LuInTe2 (I4/mcm)

LuInTe2 was derived from ScTlTe2 (I4/mcm; itself made from TlInTe2 by substitution) by replacing Sc by Lu, then replacing Tl by In.

How was it computed?
PBEsol: plane-wave DFT, gave the structure
SevenNet-0: machine-learned potential, relaxed for itself

Computing times, on virtual CPUs of a shared Intel Xeon (Granite Rapids) server
Method | k-points | One run
PBEsol | 7×7×7 | 3.5 min on 1 CPU
SevenNet-0 | n/a | under 1 s on 1 CPU
One run is the wall time to compute the 8-atom cell from scratch, at fixed geometry with those k-points, plus any analysis of its bands, orbitals and charges, which differs between methods.

A machine-learned potential finds that this structure, once disturbed, distorts and gains at least 94 meV per atom.

Where are the atoms?
The crystal is tetragonal (I4/mcm). Its primitive cell in fractional coordinates:
a, b, c = 6.862, 6.862, 6.862 Å; α, β, γ = 107.48°, 107.48°, 113.53°
Lu 0.75 0.25 0.5
Lu 0.25 0.75 0.5
Te 0.1944 0.6944 0.8888
Te 0.8056 0.3056 0.1112
Te 0.6944 0.8056 0.5
Te 0.3056 0.1944 0.5
In 0.75 0.75 0
In 0.25 0.25 0

What is known of its stability?
At 0 K, SevenNet-0 finds it unstable against strain.

What does the calculation predict?
Property | PBEsol | SevenNet-0
Formation energy (eV/atom) | −0.671 | −0.752
Volume per atom (Å³) | 30.97 | 35.16

It has no band gap in PBEsol.